Relaxed structures: Fe5Co

Biaxial strain was applied to Fe5Co in the (0001) plane. Positive strain is tensile. Indices refer to the conventional cell of the ordered crystal (P-3m1). On the cubic axes of the simpler crystal in which Fe and Co aren't told apart, (0001) is of the type {111}. The atoms and the rest of the lattice relaxed, so that the only stress is the imposed one.

Fe5Co (P-3m1), -0.8% biaxial strain in the (0001) plane, spin-polarized, relaxed in PBE (VASP):
{"group": "P-3m1", "cell": {"a": 2.466, "c": 12.3}, "sites": [["Co", "1a", 0, 0, 0], ["Fe", "1b", 0, 0, 0.5], ["Fe", "2d", "1/3", "2/3", 0.1672], ["Fe", "2d", "1/3", "2/3", 0.6615]]}
